Monoclinic Ca2V2O7 from first principles

Ca2V2O7 was modelled from Cd2V2O7 (C2/m) by replacing Cd by Ca.

Method
The geometry is from r2SCAN (VASP, 520 eV cutoff) under symmetry constraints. Single-point runs followed with the hybrid HSE06 (VASP).

Computing times, on virtual CPUs of a shared Intel Xeon server
Method | k-points | One run
r2SCAN (VASP) | 5×5×6 | 4.1 min on 2 CPUs
mBJ (VASP) | 5×5×6 | 23 min on 2 CPUs
TASK (VASP) | 5×5×6 | 17 min on 2 CPUs
HSE06 (VASP) | 3×3×3 | 5.6 min on 8 CPUs
One run is the wall time to compute the 11-atom cell from scratch, at fixed geometry with those k-points, plus any analysis of its bands, orbitals and charges, which differs between methods.

The thermal expansion is from quasi-harmonic theory to first order, for the perfect crystal. Against 74 measured crystals, r2SCAN's mean coefficient was typically 10% off, and one time in ten 30% or more. PBEsol's was no worse, at 9% and 21%. The phonons were computed in supercells, with k-meshes of their own. The learned potential's expansion is only a rough guide: typically 10% off PBEsol's, and at times a third or more.

Structure
The crystal is monoclinic (C2/m). Its primitive cell in POSCAR format:
Ca2V2O7
1.0
3.617 -4.642 0.0414
3.617 4.642 0.0414
-1.1042 0 4.841
O V Ca
7 2 2
Direct
0 0 0.5
0.3864 0.3864 0.7127
0.6136 0.6136 0.2873
0.0906 0.3917 0.2231
0.9094 0.6083 0.7769
0.6083 0.9094 0.7769
0.3917 0.0906 0.2231
0.2251 0.2251 0.411
0.7749 0.7749 0.589
0.6948 0.3052 0
0.3052 0.6948 0

Properties
Property | Method and value
Band gap (eV) | r2SCAN gives 3.56, HSE06 gives 4.73
Formation energy (eV/atom) | r2SCAN gives −3.043
Volume per atom (Å³) | r2SCAN gives 14.82
Mean linear thermal expansion coefficient at 300 K (10⁻⁶/K) | r2SCAN gives 2.83

In r2SCAN the gap is indirect; the valence edge is mainly O p; the conduction edge is mainly V d. The machine-learned potential PET-OMAD-S disagrees on the mean linear thermal expansion coefficient at 300 K, giving 4.51 × 10⁻⁶/K.

Experiment
A sample of this composition has been made, with a cell that fits P-1 (Sharma et al., 2018).

Stability
At 0 K, r2SCAN finds no imaginary vibration at the zone centre.